Triclinic CsHg2TlTe3Se from first principles

CsHg2TlTe3Se was built from CsHg2InTe4 (I222) by replacing In by Tl, then replacing 25% of the Te by Se in an ordered pattern.

How was it computed?
We optimised the atoms and lattice with plane-wave r2SCAN in VASP. We then ran the hybrid HSE06 (VASP) on the result.

Computing times, on virtual CPUs of a shared Intel Xeon server
Method | k-points | One run
r2SCAN (VASP) | 4×4×4 | 4.7 min on 2 CPUs
CAM-B3LYP (VASP) | 2×2×2 | 1.8 min on 6 CPUs
HSE06 (VASP) | 2×2×2 | 90 s on 6 CPUs
One run is the wall time to compute the 8-atom cell from scratch, at fixed geometry with those k-points, plus any analysis of its bands, orbitals and charges, which differs between methods.

Spin-orbit coupling is left out of the properties listed below, though the crystal holds Hg, Te and Tl. Optical values are for the mean permittivity over polarisations, from direct transitions, broadened by 0.1 eV or more, and lack excitons, local fields and phonons. They have a k-mesh of their own (6×6×6), which can leave them a few per cent off. For HSE06 they come from the transitions of r2SCAN, all moved by the difference between the direct gaps, which can jump by a few tenths of an eV where that gap changes its k-point or its bands. The onset of absorption is not the band gap. In tests on known crystals, it was typically 23% too low in PBEsol and 8% too low in r2SCAN, but 9% too high with the hybrid HSE06.

Where are the atoms?
data_CsHg2TlTe3Se
_symmetry_space_group_name_H-M 'P1'
_symmetry_Int_Tables_number 1
_cell_length_a 7.318
_cell_length_b 7.557
_cell_length_c 7.623
_cell_angle_alpha 80.2
_cell_angle_beta 61.4
_cell_angle_gamma 61.91
loop_
_atom_site_label
_atom_site_fract_x
_atom_site_fract_y
_atom_site_fract_z
Tl1 0.9972 0.5003 0.4901
Se1 0.9534 0.4905 0.1597
Te1 0.0566 0.8471 0.505
Te2 0.5933 0.5186 0.8527
Te3 0.3982 0.1445 0.4853
Cs1 0.9965 0.0056 0.0066
Hg1 0.4853 0.3336 0.6776
Hg2 0.5194 0.6598 0.3229

What does the calculation predict?
Property | Method and value
Band gap (eV) | r2SCAN gives 1.43, HSE06 gives 1.92
Formation energy (eV/atom) | r2SCAN gives −0.460
Volume per atom (Å³) | r2SCAN gives 40.72
Onset of strong absorption (10 per μm), in eV | r2SCAN gives 1.83, HSE06 gives 2.24

In r2SCAN the gap is indirect; the valence edge is mainly Te p; the conduction edge is mainly Tl s and Te p. CAM-B3LYP typically makes a semiconductor's gap 2.5 eV too wide. The hybrid CAM-B3LYP in the program VASP disagrees on the band gap, giving 4.29 eV. PBEsol in the program VASP disagrees on the formation energy, giving −0.323 eV/atom.

What is known of its stability?
At 0 K, PBEsol in the program VASP finds no imaginary vibration at the zone centre. Its r2SCAN energy of mixing from CsHg2TlTe4 and CsHg2TlSe4 in the I222 structure is +5 meV/atom.